Relaxed structures: Hf3TiS3Se5

In a sheet of Hf3TiS3Se5, one Se atom in 15 (site 1 of 5) was replaced by N or Sb. All runs used one cell of 36 atoms, in which the atoms and the in-plane lattice relaxed.

A sheet of Hf3TiS3Se5, relaxed in r2SCAN:
36
Lattice="11.0521 0 0 0 12.7195 0 0 0 16.3138" pbc="T T F"
Se 0 4.252 6.501
Se 3.684 4.252 6.501
Se 7.368 4.252 6.501
Se 1.842 0.93 6.642
Se 5.526 0.93 6.642
Se 9.21 0.93 6.642
S 1.842 7.483 6.768
S 5.526 7.483 6.768
S 9.21 7.483 6.768
S 0 10.638 6.848
S 3.684 10.638 6.848
S 7.368 10.638 6.848
Hf 1.842 3.164 8.087
Hf 5.526 3.164 8.087
Hf 9.21 3.164 8.087
Hf 0 6.376 8.147
Hf 3.684 6.376 8.147
Hf 7.368 6.376 8.147
Hf 1.842 9.578 8.208
Hf 5.526 9.578 8.208
Hf 9.21 9.578 8.208
Ti 0 12.695 8.179
Ti 3.684 12.695 8.179
Ti 7.368 12.695 8.179
S 1.842 5.267 9.517
S 5.526 5.267 9.517
S 9.21 5.267 9.517
Se 0 2.078 9.663
Se 3.684 2.078 9.663
Se 7.368 2.078 9.663
Se 1.842 11.756 9.729
Se 5.526 11.756 9.729
Se 9.21 11.756 9.729
Se 0 8.458 9.809
Se 3.684 8.458 9.809
Se 7.368 8.458 9.809

A sheet of Hf3TiS3Se5, relaxed in PBEsol:
36
Lattice="10.8793 0 0 0 12.503 0 0 0 16.3138" pbc="T T F"
Se 0 4.175 6.498
Se 3.626 4.175 6.498
Se 7.253 4.175 6.498
Se 1.813 0.92 6.627
Se 5.44 0.92 6.627
Se 9.066 0.92 6.627
S 1.813 7.35 6.749
S 5.44 7.35 6.749
S 9.066 7.35 6.749
S 0 10.464 6.82
S 3.626 10.464 6.82
S 7.253 10.464 6.82
Hf 1.813 3.105 8.105
Hf 5.44 3.105 8.105
Hf 9.066 3.105 8.105
Hf 0 6.265 8.152
Hf 3.626 6.265 8.152
Hf 7.253 6.265 8.152
Hf 1.813 9.417 8.193
Hf 5.44 9.417 8.193
Hf 9.066 9.417 8.193
Ti 0 12.476 8.17
Ti 3.626 12.476 8.17
Ti 7.253 12.476 8.17
S 1.813 5.181 9.544
S 5.44 5.181 9.544
S 9.066 5.181 9.544
Se 0 2.03 9.692
Se 3.626 2.03 9.692
Se 7.253 2.03 9.692
Se 1.813 11.562 9.731
Se 5.44 11.562 9.731
Se 9.066 11.562 9.731
Se 0 8.324 9.819
Se 3.626 8.324 9.819
Se 7.253 8.324 9.819

A sheet of Hf3TiS3Se5, relaxed in r2SCAN+D3(BJ):
36
Lattice="11.0085 0 0 0 12.6694 0 0 0 16.3138" pbc="T T F"
Se 0 4.236 6.497
Se 3.669 4.236 6.497
Se 7.339 4.236 6.497
Se 1.835 0.927 6.639
Se 5.504 0.927 6.639
Se 9.174 0.927 6.639
S 1.835 7.455 6.762
S 5.504 7.455 6.762
S 9.174 7.455 6.762
S 0 10.598 6.843
S 3.669 10.598 6.843
S 7.339 10.598 6.843
Hf 1.835 3.149 8.088
Hf 5.504 3.149 8.088
Hf 9.174 3.149 8.088
Hf 0 6.348 8.146
Hf 3.669 6.348 8.146
Hf 7.339 6.348 8.146
Hf 1.835 9.539 8.208
Hf 5.504 9.539 8.208
Hf 9.174 9.539 8.208
Ti 0 12.643 8.18
Ti 3.669 12.643 8.18
Ti 7.339 12.643 8.18
S 1.835 5.247 9.521
S 5.504 5.247 9.521
S 9.174 5.247 9.521
Se 0 2.072 9.669
Se 3.669 2.072 9.669
Se 7.339 2.072 9.669
Se 1.835 11.711 9.733
Se 5.504 11.711 9.733
Se 9.174 11.711 9.733
Se 0 8.426 9.812
Se 3.669 8.426 9.812
Se 7.339 8.426 9.812

A sheet of Hf3TiS3Se5, relaxed in HSE06:
36
Lattice="11.0161 0 0 0 12.7076 0 0 0 16.3138" pbc="T T F"
Se 0 4.249 6.493
Se 3.672 4.249 6.493
Se 7.344 4.249 6.493
Se 1.836 0.92 6.64
Se 5.508 0.92 6.64
Se 9.18 0.92 6.64
S 1.836 7.481 6.764
S 5.508 7.481 6.764
S 9.18 7.481 6.764
S 0 10.641 6.847
S 3.672 10.641 6.847
S 7.344 10.641 6.847
Hf 1.836 3.157 8.086
Hf 5.508 3.157 8.086
Hf 9.18 3.157 8.086
Hf 0 6.367 8.146
Hf 3.672 6.367 8.146
Hf 7.344 6.367 8.146
Hf 1.836 9.57 8.213
Hf 5.508 9.57 8.213
Hf 9.18 9.57 8.213
Ti 0 12.681 8.178
Ti 3.672 12.681 8.178
Ti 7.344 12.681 8.178
S 1.836 5.259 9.521
S 5.508 5.259 9.521
S 9.18 5.259 9.521
Se 0 2.067 9.665
Se 3.672 2.067 9.665
Se 7.344 2.067 9.665
Se 1.836 11.756 9.73
Se 5.508 11.756 9.73
Se 9.18 11.756 9.73
Se 0 8.451 9.816
Se 3.672 8.451 9.816
Se 7.344 8.451 9.816

N substituting for Se (site 1 of 5) in a sheet of Hf3TiS3Se5, 1 in 15, relaxed in r2SCAN:
36
Lattice="10.9566 0 0 0 12.5914 0 0 0 16.3138" pbc="T T F"
Se 0.029 4.144 6.477
Se 3.623 4.144 6.477
Se 7.304 4.185 6.471
Se 5.416 0.918 6.646
Se 9.192 0.918 6.646
S 1.826 7.384 6.71
S 5.464 7.413 6.713
S 9.145 7.413 6.713
S 0.042 10.601 6.797
S 3.61 10.601 6.797
S 7.304 10.566 6.782
N 1.826 0.947 7.457
Ti 0.257 0.097 8.115
Ti 3.395 0.097 8.115
Hf 1.826 2.947 8.073
Hf 5.476 3.107 8.077
Hf 9.133 3.107 8.077
Hf 0.013 6.272 8.119
Hf 3.639 6.272 8.119
Hf 7.304 6.334 8.089
Hf 1.826 9.469 8.14
Hf 5.456 9.523 8.147
Hf 9.152 9.523 8.147
Ti 7.304 12.533 8.21
S 1.826 5.179 9.497
S 5.485 5.227 9.495
S 9.124 5.227 9.495
Se 3.694 2.076 9.748
Se 7.304 2.056 9.68
Se 10.915 2.076 9.748
Se 5.468 11.64 9.715
Se 9.141 11.64 9.715
Se 3.657 8.378 9.766
Se 7.304 8.397 9.755
Se 10.952 8.378 9.766
Se 1.826 11.556 9.804

N substituting for Se (site 1 of 5) in a sheet of Hf3TiS3Se5, 1 in 15, relaxed in PBEsol:
36
Lattice="10.7832 0 0 0 12.381 0 0 0 16.3138" pbc="T T F"
Se 0.024 4.085 6.471
Se 3.57 4.085 6.471
Se 7.189 4.115 6.472
Se 5.341 0.903 6.63
Se 9.036 0.903 6.63
S 1.797 7.25 6.696
S 5.38 7.282 6.705
S 8.998 7.282 6.705
S 0.035 10.422 6.764
S 3.559 10.422 6.764
S 7.189 10.397 6.759
N 1.797 0.929 7.429
Ti 0.237 0.082 8.096
Ti 3.358 0.082 8.096
Hf 1.797 2.902 8.07
Hf 5.39 3.055 8.094
Hf 8.988 3.055 8.094
Hf 0.012 6.167 8.131
Hf 3.582 6.167 8.131
Hf 7.189 6.229 8.106
Hf 1.797 9.311 8.126
Hf 5.37 9.366 8.137
Hf 9.007 9.366 8.137
Ti 7.189 12.33 8.192
S 1.797 5.089 9.529
S 5.396 5.139 9.531
S 8.981 5.139 9.531
Se 7.189 2.013 9.706
Se 5.368 11.46 9.715
Se 9.009 11.46 9.715
Se 3.631 2.023 9.762
Se 10.746 2.023 9.762
Se 3.598 8.252 9.782
Se 7.189 8.267 9.775
Se 10.78 8.252 9.782
Se 1.797 11.365 9.798

N substituting for Se (site 1 of 5) in a sheet of Hf3TiS3Se5, 1 in 15, relaxed in r2SCAN+D3(BJ):
36
Lattice="10.9127 0 0 0 12.5418 0 0 0 16.3138" pbc="T T F"
Se 0.028 4.128 6.474
Se 3.609 4.128 6.474
Se 7.275 4.169 6.469
Se 5.397 0.915 6.642
Se 9.153 0.915 6.642
S 1.819 7.356 6.705
S 5.442 7.385 6.709
S 9.108 7.385 6.709
S 7.275 10.526 6.777
S 0.042 10.559 6.79
S 3.596 10.559 6.79
N 1.819 0.941 7.453
Ti 0.252 0.092 8.115
Ti 3.385 0.092 8.115
Hf 1.819 2.935 8.072
Hf 5.454 3.094 8.08
Hf 9.096 3.094 8.08
Hf 0.013 6.246 8.119
Hf 3.625 6.246 8.119
Hf 7.275 6.309 8.089
Hf 1.819 9.431 8.141
Hf 5.434 9.486 8.147
Hf 9.116 9.486 8.147
Ti 7.275 12.486 8.205
S 1.819 5.159 9.502
S 5.463 5.207 9.501
S 9.088 5.207 9.501
Se 7.275 2.048 9.686
Se 5.444 11.597 9.717
Se 9.106 11.597 9.717
Se 3.678 2.068 9.752
Se 10.872 2.068 9.752
Se 3.642 8.346 9.77
Se 10.908 8.346 9.77
Se 7.275 8.365 9.759
Se 1.819 11.511 9.808

N substituting for Se (site 1 of 5) in a sheet of Hf3TiS3Se5, 1 in 15, relaxed in HSE06:
36
Lattice="10.9221 0 0 0 12.5824 0 0 0 16.3138" pbc="T T F"
Se 0.028 4.135 6.471
Se 3.612 4.135 6.471
Se 7.281 4.182 6.465
Se 5.401 0.911 6.646
Se 9.162 0.911 6.646
S 1.82 7.378 6.702
S 5.445 7.41 6.707
S 9.118 7.41 6.707
S 0.044 10.609 6.792
S 3.597 10.609 6.792
S 7.281 10.574 6.775
N 1.82 0.932 7.471
Ti 0.263 0.094 8.126
Ti 3.378 0.094 8.126
Hf 1.82 2.942 8.075
Hf 5.459 3.103 8.08
Hf 9.103 3.103 8.08
Hf 0.013 6.268 8.119
Hf 3.628 6.268 8.119
Hf 7.281 6.332 8.087
Hf 1.82 9.461 8.133
Hf 5.437 9.523 8.145
Hf 9.125 9.523 8.145
Ti 7.281 12.53 8.195
S 1.82 5.168 9.499
S 5.469 5.222 9.5
S 9.094 5.222 9.5
Se 7.281 2.036 9.686
Se 5.454 11.642 9.713
Se 9.109 11.642 9.713
Se 3.684 2.063 9.754
Se 10.879 2.063 9.754
Se 3.644 8.375 9.768
Se 7.281 8.398 9.756
Se 10.918 8.375 9.768
Se 1.82 11.55 9.808

Sb substituting for Se (site 1 of 5) in a sheet of Hf3TiS3Se5, 1 in 15, relaxed in r2SCAN:
36
Lattice="10.9584 0 0 0 12.7883 0 0 0 16.3138" pbc="T T F"
Sb 1.826 0.989 6.285
Se 0.018 4.286 6.539
Se 3.635 4.286 6.539
Se 7.306 4.283 6.512
Se 5.42 0.973 6.6
Se 9.191 0.973 6.6
S 1.826 7.513 6.781
S 5.481 7.512 6.768
S 9.13 7.512 6.768
S 0.009 10.689 6.843
S 3.644 10.689 6.843
S 7.306 10.708 6.824
Hf 5.481 3.178 8.094
Hf 9.13 3.178 8.094
Hf 1.826 3.229 8.212
Hf 3.66 6.407 8.173
Hf 7.306 6.407 8.172
Hf 10.951 6.407 8.173
Hf 1.826 9.611 8.191
Hf 5.469 9.611 8.183
Hf 9.142 9.611 8.183
Ti 7.306 12.714 8.187
Ti 0.011 12.753 8.206
Ti 3.642 12.753 8.206
S 5.48 5.288 9.54
S 9.131 5.288 9.54
S 1.826 5.339 9.582
Se 3.669 2.07 9.698
Se 7.306 2.062 9.654
Se 10.942 2.07 9.698
Se 1.826 11.823 9.727
Se 5.507 11.806 9.72
Se 9.104 11.806 9.72
Se 3.662 8.521 9.82
Se 7.306 8.504 9.805
Se 10.949 8.521 9.82

Sb substituting for Se (site 1 of 5) in a sheet of Hf3TiS3Se5, 1 in 15, relaxed in PBEsol:
36
Lattice="10.7666 0 0 0 12.5227 0 0 0 16.3138" pbc="T T F"
Sb 1.794 1.003 6.301
Se 7.178 4.17 6.517
Se 5.32 0.976 6.588
Se 9.036 0.976 6.588
Se 0.036 4.142 6.556
Se 3.552 4.142 6.556
S 1.794 7.345 6.743
S 5.377 7.34 6.716
S 8.978 7.34 6.716
S 0.029 10.506 6.796
S 3.56 10.506 6.796
S 7.178 10.502 6.754
Hf 5.389 3.11 8.145
Hf 8.967 3.11 8.145
Hf 5.373 9.423 8.127
Hf 8.983 9.423 8.127
Ti 7.178 12.467 8.139
Hf 3.597 6.269 8.161
Hf 7.178 6.274 8.152
Hf 10.759 6.269 8.161
Hf 1.794 9.411 8.168
Ti 3.595 12.479 8.222
Ti 10.76 12.479 8.222
Hf 1.794 3.155 8.307
S 5.389 5.201 9.571
S 8.967 5.201 9.571
S 1.794 5.251 9.626
Se 7.178 1.984 9.712
Se 1.794 11.57 9.741
Se 5.415 11.554 9.713
Se 8.941 11.554 9.713
Se 3.624 1.999 9.772
Se 10.731 1.999 9.772
Se 3.607 8.354 9.81
Se 7.178 8.355 9.782
Se 10.749 8.354 9.81

Sb substituting for Se (site 1 of 5) in a sheet of Hf3TiS3Se5, 1 in 15, relaxed in r2SCAN+D3(BJ):
36
Lattice="10.9135 0 0 0 12.7328 0 0 0 16.3138" pbc="T T F"
Sb 1.819 0.982 6.284
Se 0.019 4.264 6.536
Se 3.619 4.264 6.536
Se 7.276 4.263 6.509
Se 5.399 0.968 6.597
Se 9.153 0.968 6.597
S 1.819 7.48 6.774
S 5.458 7.479 6.761
S 9.093 7.479 6.761
S 0.01 10.645 6.836
S 3.628 10.645 6.836
S 7.276 10.663 6.817
Hf 5.459 3.163 8.096
Hf 9.093 3.163 8.096
Hf 1.819 3.212 8.215
Hf 3.645 6.379 8.172
Hf 7.276 6.379 8.17
Hf 10.906 6.379 8.172
Hf 1.819 9.569 8.191
Hf 5.447 9.572 8.181
Hf 9.105 9.572 8.181
Ti 0.011 12.698 8.208
Ti 3.626 12.698 8.208
Ti 7.276 12.662 8.184
S 5.458 5.265 9.545
S 9.093 5.265 9.545
S 1.819 5.315 9.587
Se 3.655 2.061 9.705
Se 7.276 2.053 9.661
Se 10.896 2.061 9.705
Se 1.819 11.77 9.733
Se 5.484 11.755 9.724
Se 9.067 11.755 9.724
Se 3.647 8.484 9.822
Se 7.276 8.469 9.807
Se 10.904 8.484 9.822

Sb substituting for Se (site 1 of 5) in a sheet of Hf3TiS3Se5, 1 in 15, relaxed in HSE06:
36
Lattice="10.9533 0 0 0 12.7326 0 0 0 16.3138" pbc="T T F"
Sb 1.826 0.944 6.299
Se 0.023 4.242 6.532
Se 3.628 4.242 6.532
Se 7.302 4.256 6.503
Se 5.447 0.95 6.621
Se 9.157 0.95 6.621
S 1.826 7.48 6.767
S 5.471 7.482 6.752
S 9.133 7.482 6.752
S 0.013 10.672 6.833
S 3.638 10.672 6.833
S 7.302 10.676 6.818
Hf 5.477 3.161 8.099
Hf 9.127 3.161 8.099
Hf 1.826 3.195 8.217
Hf 3.657 6.38 8.161
Hf 7.302 6.38 8.152
Hf 10.947 6.38 8.161
Hf 1.826 9.581 8.19
Hf 5.471 9.585 8.177
Hf 9.133 9.585 8.177
Ti 3.655 12.702 8.223
Ti 7.302 12.693 8.181
Ti 10.95 12.702 8.223
S 5.482 5.271 9.538
S 9.123 5.271 9.538
S 1.826 5.312 9.579
Se 7.302 2.048 9.675
Se 3.672 2.056 9.715
Se 10.933 2.056 9.715
Se 1.826 11.773 9.736
Se 5.504 11.753 9.731
Se 9.101 11.753 9.731
Se 3.658 8.483 9.811
Se 7.302 8.475 9.795
Se 10.946 8.483 9.811
